Relaxed structures: TiWCN

In TiWCN, a fraction x of the W atoms was replaced by Mo. Every composition used one cell of 16 atoms with 4 of these sites, and the atoms and the lattice relaxed.

Ti2MoWC2N2 (Pm), spin-polarized, relaxed in PBE (VASP):
{"group": "Pm", "cell": {"a": 5.046, "b": 2.913, "c": 5.598, "beta": 90.0}, "sites": [["C", "1a", 0.3341, 0, 0.4923], ["C", "1b", 0.8326, 0.5, 0.4921], ["Mo", "1b", 0.1674, 0.5, 0.2515], ["N", "1a", 0.3351, 0, 0.0059], ["N", "1b", 0.8315, 0.5, 0.0066], ["Ti", "1a", 0.6667, 0, 0.7495], ["Ti", "1b", 0.1667, 0.5, 0.7497], ["W", "1a", 0.6658, 0, 0.2524]]}

TiMoCN (P3m1), spin-polarized, relaxed in PBE (VASP):
{"group": "P3m1", "cell": {"a": 2.91, "c": 5.584}, "sites": [["C", "1c", "2/3", "1/3", 0.5079], ["Mo", "1b", "1/3", "2/3", 0.7483], ["N", "1c", "2/3", "1/3", 0.9941], ["Ti", "1b", "1/3", "2/3", 0.2497]]}
